Relaxed structures: VMnN

A uniaxial stress strained VMnN along [100]. Positive strain is tensile. The atoms and the rest of the lattice relaxed, so that the only stress is the imposed one.

VMnN (I41md), +1.5% uniaxial strain along [100], spin-polarized, relaxed in PBE (Quantum ESPRESSO) (doubtful):
{"group": "Imm2", "cell": {"a": 3.966, "b": 4.036, "c": 7.69}, "sites": [["Mn", "2a", 0, 0, 0.9954], ["Mn", "2b", 0, 0.5, 0.7494], ["N", "2a", 0, 0, 0.2498], ["N", "2b", 0, 0.5, 0.0034], ["V", "2a", 0, 0, 0.4985], ["V", "2b", 0, 0.5, 0.2535]]}

VMnN (I41md), +3% uniaxial strain along [100], spin-polarized, relaxed in PBE (Quantum ESPRESSO) (doubtful):
{"group": "Imm2", "cell": {"a": 3.954, "b": 4.096, "c": 7.64}, "sites": [["Mn", "2a", 0, 0, 0.9923], ["Mn", "2b", 0, 0.5, 0.7495], ["N", "2a", 0, 0, 0.2482], ["N", "2b", 0, 0.5, 0.0049], ["V", "2a", 0, 0, 0.4977], ["V", "2b", 0, 0.5, 0.2573]]}

VMnN (I41md), +4.5% uniaxial strain along [100], spin-polarized, relaxed in PBE (Quantum ESPRESSO) (doubtful):
{"group": "Imm2", "cell": {"a": 3.944, "b": 4.156, "c": 7.601}, "sites": [["Mn", "2a", 0, 0, 0.9903], ["Mn", "2b", 0, 0.5, 0.7497], ["N", "2a", 0, 0, 0.2469], ["N", "2b", 0, 0.5, 0.006], ["V", "2a", 0, 0, 0.4968], ["V", "2b", 0, 0.5, 0.2603]]}

VMnN (I41md), +4.5% uniaxial strain along [100], other dimensions held, spin-polarized, relaxed in PBE (Quantum ESPRESSO) (doubtful):
{"group": "Imm2", "cell": {"a": 3.977, "b": 4.156, "c": 7.76}, "sites": [["Mn", "2a", 0, 0, 0.9959], ["Mn", "2b", 0, 0.5, 0.7535], ["N", "2a", 0, 0, 0.2485], ["N", "2b", 0, 0.5, 0.0051], ["V", "2a", 0, 0, 0.4934], ["V", "2b", 0, 0.5, 0.2536]]}
